Relaxed structures: InGaS2

A second layer was laid on a sheet of InGaS2, in different stackings. The atoms and the in-plane lattice relaxed, and the threefold axis kept the layers from sliding.

A sheet of InGaS2, two layers, parallel, S over S, relaxed in PBE+D3(BJ) (Quantum ESPRESSO):
8
Lattice="3.7244 0 0 -1.8622 3.2254 0 0 0 26.4566" pbc="T T F"
S 0 2.15 6.474
Ga 0 0 7.513
In 0 0 10.144
S 0 2.15 11.425
S 0 2.15 15.046
Ga 0 0 16.082
In 0 0 18.713
S 0 2.15 19.995
